Relaxed structures from a DFT study of Al on Si's site in SiC (F-43m)

They can include metastable forms, forms that only their symmetry keeps from distorting, and reference structures, such as a clean host or a free molecule. Many lattices were held, and may come from another functional.

A supercell with the defect (1 Al, 32 C and 31 Si atoms, charge -1), relaxed in r2SCAN:
64
Lattice="0 8.7081 0 -8.7081 0 0 0 0 8.7081" pbc="T T T"
Si -6.532 2.177 0.015
Si -2.175 6.533 0.015
C -7.571 1.137 1.138
C -3.265 1.088 1.089
C -5.435 3.273 1.089
C -1.089 3.264 1.089
C -7.62 5.443 1.089
C -3.275 5.433 1.089
C -5.445 7.619 1.089
C -1.138 7.57 1.138
Si -6.532 0.017 2.175
Si -8.691 2.177 2.175
Si -4.352 2.177 2.175
Si -6.531 4.356 2.175
Si -2.175 4.354 2.175
Si -4.354 6.533 2.175
Si -0.015 6.533 2.175
Si -2.175 8.693 2.175
C -5.435 1.087 3.275
C -1.089 1.088 3.265
C -7.621 3.273 3.275
C -3.267 3.265 3.267
C -5.443 5.442 3.267
C -1.089 5.433 3.275
C -7.62 7.619 3.265
C -3.275 7.619 3.275
Si -8.707 0.001 4.353
Si -4.353 0.001 4.353
Si -6.531 2.177 4.354
Si -2.175 2.177 4.352
Si -8.707 4.355 4.353
Si -4.353 4.355 4.353
Si -6.531 6.533 4.352
Si -2.175 6.533 4.354
C -7.62 1.088 5.445
C -3.275 1.087 5.435
C -5.443 3.265 5.443
C -1.089 3.273 5.435
C -7.621 5.433 5.435
C -3.267 5.442 5.443
C -5.435 7.619 5.435
C -1.089 7.619 5.445
Si -2.175 0.017 6.532
Si -4.354 2.177 6.531
Si -0.015 2.177 6.532
Si -6.531 4.354 6.531
Si -2.175 4.356 6.531
Si -8.691 6.533 6.532
Si -4.352 6.533 6.531
Si -6.532 8.693 6.532
C -5.445 1.088 7.62
C -1.138 1.137 7.571
C -7.62 3.264 7.62
C -3.275 3.273 7.621
C -5.435 5.433 7.621
C -1.089 5.443 7.62
C -7.572 7.57 7.571
C -3.265 7.619 7.62
Al -8.707 0.001 8.707
Si -4.353 0.001 8.707
Si -2.175 2.177 8.691
Si -8.707 4.355 8.707
Si -4.353 4.355 8.707
Si -6.532 6.533 8.691

A supercell with the defect (1 Al, 108 C and 107 Si atoms, charge -1), relaxed in r2SCAN:
216
Lattice="0 13.0622 0 -13.0622 0 0 0 0 13.0622" pbc="T T T"
Si -8.713 0 0
Si -4.349 0 0
Al 0 0 0
Si -10.886 2.176 0.016
Si -6.531 2.177 0
Si 0 4.349 0
Si -8.705 4.357 0.002
Si -10.885 6.531 0
Si -6.531 6.531 0
Si -2.177 6.531 0
Si -4.357 8.705 0.002
Si 0 8.714 0
Si -6.531 10.886 0
Si -2.176 10.886 0.016
C -11.923 1.139 1.14
C -7.62 1.089 1.089
C -3.265 1.089 1.089
C -9.784 3.278 1.089
C -5.443 3.267 1.089
C -1.089 3.265 1.089
C -11.973 5.443 1.089
C -7.617 5.446 1.089
C -3.267 5.443 1.089
C -9.796 7.619 1.089
C -5.446 7.616 1.089
C -1.089 7.619 1.089
C -11.974 9.797 1.089
C -7.619 9.795 1.089
C -3.278 9.784 1.089
C -1.14 11.923 1.14
C -9.798 11.973 1.089
C -5.443 11.973 1.089
Si -10.886 0.016 2.176
Si -6.531 0 2.177
Si -13.046 2.176 2.176
Si -8.708 2.179 2.179
Si -4.35 2.174 2.174
Si -10.883 4.354 2.179
Si -6.531 4.354 2.177
Si -2.174 4.35 2.174
Si -8.708 6.532 2.177
Si -4.354 6.531 2.177
Si 0 6.531 2.177
Si -10.888 8.712 2.174
Si -6.531 8.708 2.177
Si -2.179 8.709 2.179
Si -8.712 10.888 2.174
Si -4.353 10.884 2.179
Si -0.016 10.886 2.176
Si -2.176 13.046 2.176
C -9.784 1.088 3.278
C -5.443 1.089 3.267
C -1.089 1.089 3.265
C -11.974 3.278 3.278
C -7.618 3.268 3.268
C -3.266 3.266 3.266
C -9.795 5.445 3.268
C -5.443 5.443 3.267
C -1.089 5.443 3.267
C -11.973 7.619 3.267
C -7.62 7.62 3.267
C -3.268 7.618 3.268
C -9.797 9.796 3.266
C -5.445 9.795 3.268
C -1.089 9.784 3.278
C -11.974 11.973 3.265
C -7.619 11.973 3.267
C -3.278 11.974 3.278
Si 0 0 4.349
Si -8.705 0.002 4.357
Si -10.883 2.179 4.354
Si -6.53 2.177 4.354
Si -2.174 2.174 4.35
Si -13.06 4.357 4.357
Si -8.708 4.355 4.354
Si -4.353 4.353 4.353
Si -10.885 6.532 4.354
Si -6.531 6.531 4.354
Si -2.177 6.531 4.354
Si -8.709 8.709 4.353
Si -4.354 8.708 4.354
Si -0.002 8.705 4.357
Si -10.888 10.888 4.35
Si -6.531 10.885 4.354
Si -2.179 10.884 4.353
Si -4.357 13.061 4.357
C -11.973 1.089 5.443
C -7.617 1.089 5.446
C -3.267 1.089 5.443
C -9.795 3.267 5.445
C -5.443 3.266 5.443
C -1.089 3.267 5.443
C -11.973 5.446 5.446
C -7.619 5.443 5.443
C -3.267 5.443 5.443
C -9.796 7.62 5.443
C -5.443 7.619 5.443
C -1.089 7.616 5.446
C -11.973 9.795 5.443
C -7.62 9.796 5.443
C -3.268 9.795 5.445
C -9.796 11.973 5.443
C -5.446 11.973 5.446
C -1.089 11.973 5.443
Si -10.885 0 6.531
Si -6.531 0 6.531
Si -2.177 0 6.531
Si -8.708 2.177 6.532
Si -4.354 2.177 6.53
Si 0 2.177 6.531
Si -10.885 4.354 6.532
Si -6.531 4.354 6.531
Si -2.177 4.354 6.531
Si -8.708 6.531 6.531
Si -4.354 6.531 6.531
Si 0 6.531 6.531
Si -10.885 8.708 6.53
Si -6.531 8.708 6.531
Si -2.177 8.708 6.531
Si -8.708 10.885 6.531
Si -4.354 10.885 6.531
Si 0 10.886 6.531
C -9.796 1.089 7.619
C -5.446 1.089 7.617
C -1.089 1.089 7.62
C -11.973 3.267 7.619
C -7.62 3.266 7.62
C -3.268 3.268 7.618
C -9.796 5.442 7.62
C -5.443 5.443 7.619
C -1.089 5.446 7.617
C -11.973 7.616 7.617
C -7.619 7.619 7.619
C -3.267 7.62 7.62
C -9.795 9.794 7.618
C -5.443 9.796 7.62
C -1.089 9.795 7.619
C -11.973 11.973 7.62
C -7.617 11.973 7.617
C -3.267 11.973 7.619
Si -4.357 0.002 8.705
Si 0 0 8.713
Si -10.888 2.174 8.712
Si -6.532 2.177 8.708
Si -2.179 2.179 8.708
Si -8.709 4.353 8.709
Si -4.354 4.355 8.708
Si -0.002 4.357 8.705
Si -10.885 6.531 8.708
Si -6.531 6.531 8.708
Si -2.177 6.532 8.708
Si -13.06 8.705 8.705
Si -8.708 8.708 8.708
Si -4.353 8.709 8.709
Si -10.883 10.884 8.708
Si -6.531 10.885 8.708
Si -2.174 10.888 8.712
Si -8.705 13.06 8.705
C -11.974 1.088 9.798
C -7.619 1.089 9.796
C -3.278 1.088 9.784
C -9.797 3.265 9.797
C -5.445 3.267 9.795
C -1.089 3.278 9.784
C -11.973 5.443 9.796
C -7.62 5.442 9.796
C -3.268 5.445 9.795
C -9.795 7.617 9.795
C -5.443 7.62 9.796
C -1.089 7.619 9.796
C -11.974 9.784 9.784
C -7.618 9.794 9.795
C -3.266 9.796 9.797
C -9.784 11.973 9.784
C -5.443 11.973 9.796
C -1.089 11.973 9.798
Si -6.531 0 10.885
Si -2.176 0.016 10.886
Si -8.712 2.174 10.888
Si -4.354 2.179 10.883
Si -0.016 2.176 10.886
Si -10.888 4.35 10.888
Si -6.532 4.354 10.885
Si -2.179 4.354 10.883
Si -8.708 6.531 10.885
Si -4.354 6.532 10.885
Si 0 6.531 10.885
Si -10.883 8.708 10.883
Si -6.53 8.708 10.885
Si -2.174 8.712 10.888
Si -13.046 10.886 10.886
Si -8.708 10.884 10.883
Si -4.35 10.888 10.888
Si -10.886 13.046 10.886
C -1.14 1.139 11.923
C -11.923 11.922 11.923
C -9.798 1.088 11.974
C -5.443 1.089 11.973
C -11.974 3.265 11.974
C -7.619 3.267 11.973
C -3.278 3.278 11.974
C -9.796 5.443 11.973
C -5.446 5.446 11.973
C -1.089 5.443 11.973
C -11.973 7.619 11.973
C -7.617 7.616 11.973
C -3.267 7.619 11.973
C -9.784 9.784 11.974
C -5.443 9.795 11.973
C -1.089 9.797 11.974
C -7.62 11.973 11.973
C -3.265 11.973 11.974
Si -2.176 2.176 13.046
Si -10.886 10.886 13.046
Si -4.357 4.357 13.06
Si -8.705 8.705 13.06

A supercell with the defect (1 Al, 32 C and 31 Si atoms, charge -1), relaxed in HSE06 with r2SCAN's correction to the forces for the k-mesh:
64
Lattice="0 8.6873 0 -8.6873 0 0 0 0 8.6873" pbc="T T T"
Al -8.686 0.001 -0.001
Si -6.515 2.172 0.014
Si -2.17 6.517 0.014
C -7.552 1.135 1.137
C -3.258 1.085 1.087
C -5.422 3.265 1.086
C -1.087 3.256 1.087
C -7.602 5.43 1.087
C -3.267 5.42 1.086
C -1.137 7.55 1.137
C -5.431 7.6 1.087
Si -6.515 0.016 2.17
Si -8.671 2.172 2.17
Si -4.342 2.172 2.17
Si -6.516 4.345 2.17
Si -2.17 4.344 2.17
Si -4.343 6.517 2.17
Si -0.014 6.517 2.17
Si -2.17 8.673 2.17
C -5.422 1.084 3.267
C -1.087 1.085 3.258
C -7.603 3.265 3.267
C -3.259 3.257 3.259
C -5.43 5.429 3.259
C -1.086 5.42 3.267
C -7.602 7.6 3.258
C -3.267 7.601 3.267
Si -8.686 0.001 4.343
Si -4.343 0.001 4.343
Si -6.516 2.172 4.343
Si -2.17 2.172 4.342
Si -8.686 4.345 4.343
Si -4.343 4.345 4.343
Si -6.516 6.517 4.342
Si -2.17 6.517 4.343
C -7.602 1.085 5.431
C -3.267 1.084 5.422
C -5.43 3.257 5.43
C -1.086 3.265 5.422
C -7.603 5.42 5.422
C -3.259 5.429 5.43
C -5.422 7.601 5.422
C -1.087 7.6 5.431
Si -2.17 0.016 6.515
Si -4.343 2.172 6.516
Si -0.014 2.172 6.515
Si -6.516 4.344 6.516
Si -2.17 4.345 6.516
Si -8.671 6.517 6.515
Si -4.342 6.517 6.516
Si -6.515 8.673 6.515
C -5.431 1.085 7.602
C -1.137 1.135 7.552
C -7.602 3.256 7.602
C -3.267 3.265 7.603
C -5.422 5.42 7.603
C -1.087 5.43 7.602
C -7.552 7.55 7.552
C -3.258 7.6 7.602
Si -4.343 0.001 8.686
Si -2.17 2.172 8.671
Si -8.686 4.345 8.686
Si -4.343 4.345 8.686
Si -6.515 6.517 8.671

A supercell with the defect (1 Al, 32 C and 31 Si atoms, charge -1), relaxed in PBEsol with r2SCAN's correction to the forces for the k-mesh:
64
Lattice="0 8.7165 0 -8.7165 0 0 0 0 8.7165" pbc="T T T"
Si -6.537 2.179 0.014
Si -4.357 4.359 -0.001
Si -2.178 6.539 0.014
C -7.578 1.139 1.14
C -3.269 1.089 1.091
C -5.44 3.276 1.09
C -1.091 3.267 1.091
C -7.628 5.448 1.091
C -3.278 5.439 1.09
C -5.45 7.626 1.091
C -1.141 7.576 1.141
Si -6.537 0.016 2.178
Si -8.701 2.179 2.178
Si -4.357 2.179 2.177
Si -6.537 4.36 2.177
Si -2.177 4.359 2.177
Si -4.358 6.539 2.177
Si -0.014 6.539 2.178
Si -2.178 8.703 2.178
C -5.44 1.088 3.278
C -1.091 1.089 3.269
C -7.629 3.276 3.278
C -3.27 3.268 3.27
C -5.449 5.447 3.27
C -1.09 5.439 3.278
C -7.628 7.626 3.269
C -3.278 7.627 3.278
Si -8.716 0.001 4.357
Si -4.357 0.001 4.357
Si -6.537 2.179 4.358
Si -2.177 2.179 4.357
Si -4.357 4.359 4.357
Si 0.001 4.359 4.357
Si -6.537 6.539 4.357
Si -2.177 6.539 4.358
C -7.628 1.089 5.45
C -3.278 1.088 5.44
C -5.449 3.268 5.449
C -1.09 3.276 5.44
C -7.629 5.438 5.44
C -3.27 5.447 5.449
C -5.44 7.627 5.44
C -1.091 7.626 5.45
Si -2.178 0.016 6.537
Si -4.358 2.179 6.537
Si -0.014 2.179 6.537
Si -6.537 4.359 6.537
Si -2.177 4.36 6.537
Si -8.701 6.539 6.537
Si -4.357 6.539 6.537
Si -6.537 8.703 6.537
C -5.45 1.089 7.628
C -1.14 1.139 7.578
C -7.628 3.267 7.628
C -3.278 3.276 7.629
C -5.44 5.438 7.629
C -1.091 5.448 7.628
C -7.578 7.576 7.578
C -3.269 7.626 7.628
Al -8.715 0.001 8.716
Si -4.357 0.001 8.716
Si -2.178 2.179 8.701
Si -8.716 4.359 8.716
Si -6.537 6.539 8.701
